Relaxed structures: Ti2O3

Hydrostatic pressure was applied to Ti2O3. The atoms and the lattice relaxed at each pressure.

Ti2O3 (R-3m), at 1.5 GPa, relaxed in PBE (VASP):
{"group": "R-3m", "cell": {"a": 6.244, "c": 9.694}, "sites": [["O", "9d", 0, 0.5, 0.5], ["Ti", "6c", 0, 0, 0.1435]]}

Ti2O3 (R-3m), at 3 GPa, relaxed in PBE (VASP):
{"group": "R-3m", "cell": {"a": 6.27, "c": 8.843}, "sites": [["O", "9d", 0, 0.5, 0.5], ["Ti", "6c", 0, 0, 0.1532]]}

Ti2O3 (R-3m), at 6 GPa, relaxed in PBE (VASP):
{"group": "R-3m", "cell": {"a": 6.27, "c": 7.58}, "sites": [["O", "9d", 0, 0.5, 0.5], ["Ti", "6c", 0, 0, 0.1734]]}
